Monoclinic NiTaNb2W4 from first principles

This crystal was derived from TiTaNb2W4 (C2/m; itself made from TaW by substitution) by replacing Ti by Ni.

Structure relaxed by r2SCAN in the program VASP. Also run on that structure: RPA@r2SCAN (VASP). Relaxed separately: PBEsol (Quantum ESPRESSO).

Computing times, on virtual CPUs of a shared Intel Xeon server
Method | k-points | One run
r2SCAN (VASP) | 8×8×7 | not given
PBEsol (Quantum ESPRESSO) | 8×8×7 | 3.5 min on 16 CPUs
RPA@r2SCAN (VASP) | n/a | not given
One run is the wall time to compute the 8-atom cell from scratch, at fixed geometry with those k-points, plus any analysis of its bands, orbitals and charges, which differs between methods. The RPA's time for a cell covers about twenty starts of its program, on the primitive cell and several k-meshes, which count as one run.

The properties listed below are for a state with no moment on Ni. The RPA's numerical error is about 5 meV per atom in a crystal with a clear gap and 15 in one without, or at times three times that, so it doesn't resolve smaller differences. Its formation energies count from magnetic elements whose own energies can be 0.1 to 0.2 eV per atom off. The density of states is a broadened average over interpolated bands, and can be 20% or more from the value at the Fermi level itself.

The crystal is monoclinic (C2/m). Its primitive cell in POSCAR format:
NiTaNb2W4
1.0
2.7562 -4.5108 0.0062
2.7562 4.5108 0.0062
-1.8775 0 5.1665
Ni Nb Ta W
1 2 1 4
Direct
0.5 0.5 0.5
0 0 0
0 0 0.5
0.5 0.5 0
0.4994 0.9995 0.7496
0.9995 0.4994 0.7496
0.5006 0.0005 0.2504
0.0005 0.5006 0.2504

Property | Method and value
Formation energy (eV/atom) | r2SCAN gives 0.071, PBEsol gives 0.054, RPA@r2SCAN gives 0.081
Volume per atom (Å³) | r2SCAN gives 16.07, PBEsol gives 15.74
Density of states at E_F (states/eV per atom) | r2SCAN gives 0.78, PBEsol gives 0.80

It has no band gap in r2SCAN, and the states at the Fermi level are mainly W d and Ni d.

At 0 K, the machine-learned potential PET-OMat-S finds no imaginary vibration in a supercell of 64 atoms. In r2SCAN it is unstable against its elements.